Relaxed structures: CaAl2HfO6

Hydrostatic pressure was applied to CaAl2HfO6. The atoms and the lattice relaxed at each pressure.

CaAl2HfO6 (R32), at 2.5 GPa, relaxed in r2SCAN (VASP):
{"group": "R32", "cell": {"a": 5.178, "c": 12.45}, "sites": [["Al", "6c", 0, 0, 0.248], ["Ca", "3b", 0, 0, 0.5], ["Hf", "3a", 0, 0, 0], ["O", "9d", 0, 0.392, 0], ["O", "9e", 0, 0.5696, 0.5]]}

CaAl2HfO6 (R32), at 2.5 GPa, relaxed in PBE (Quantum ESPRESSO):
{"group": "R32", "cell": {"a": 5.234, "c": 12.606}, "sites": [["Al", "6c", 0, 0, 0.2477], ["Ca", "3b", 0, 0, 0.5], ["Hf", "3a", 0, 0, 0], ["O", "9d", 0, 0.391, 0], ["O", "9e", 0, 0.5729, 0.5]]}

CaAl2HfO6 (R32), at 5 GPa, relaxed in r2SCAN (VASP):
{"group": "R32", "cell": {"a": 5.162, "c": 12.388}, "sites": [["Al", "6c", 0, 0, 0.2482], ["Ca", "3b", 0, 0, 0.5], ["Hf", "3a", 0, 0, 0], ["O", "9d", 0, 0.3929, 0], ["O", "9e", 0, 0.5694, 0.5]]}

CaAl2HfO6 (R32), at 5 GPa, relaxed in PBE (Quantum ESPRESSO):
{"group": "R32", "cell": {"a": 5.216, "c": 12.534}, "sites": [["Al", "6c", 0, 0, 0.248], ["Ca", "3b", 0, 0, 0.5], ["Hf", "3a", 0, 0, 0], ["O", "9d", 0, 0.392, 0], ["O", "9e", 0, 0.5727, 0.5]]}

CaAl2HfO6 (R32), at 7.5 GPa, relaxed in r2SCAN (VASP):
{"group": "R32", "cell": {"a": 5.146, "c": 12.328}, "sites": [["Al", "6c", 0, 0, 0.2484], ["Ca", "3b", 0, 0, 0.5], ["Hf", "3a", 0, 0, 0], ["O", "9d", 0, 0.3937, 0], ["O", "9e", 0, 0.5693, 0.5]]}

CaAl2HfO6 (R32), at 7.5 GPa, relaxed in PBE (Quantum ESPRESSO):
{"group": "R32", "cell": {"a": 5.198, "c": 12.465}, "sites": [["Al", "6c", 0, 0, 0.2482], ["Ca", "3b", 0, 0, 0.5], ["Hf", "3a", 0, 0, 0], ["O", "9d", 0, 0.3929, 0], ["O", "9e", 0, 0.5726, 0.5]]}

CaAl2HfO6 (R32), at 10 GPa, relaxed in r2SCAN (VASP):
{"group": "R32", "cell": {"a": 5.131, "c": 12.272}, "sites": [["Al", "6c", 0, 0, 0.2485], ["Ca", "3b", 0, 0, 0.5], ["Hf", "3a", 0, 0, 0], ["O", "9d", 0, 0.3944, 0], ["O", "9e", 0, 0.5692, 0.5]]}

CaAl2HfO6 (R32), at 10 GPa, relaxed in PBE (Quantum ESPRESSO):
{"group": "R32", "cell": {"a": 5.182, "c": 12.401}, "sites": [["Al", "6c", 0, 0, 0.2484], ["Ca", "3b", 0, 0, 0.5], ["Hf", "3a", 0, 0, 0], ["O", "9d", 0, 0.3938, 0], ["O", "9e", 0, 0.5725, 0.5]]}
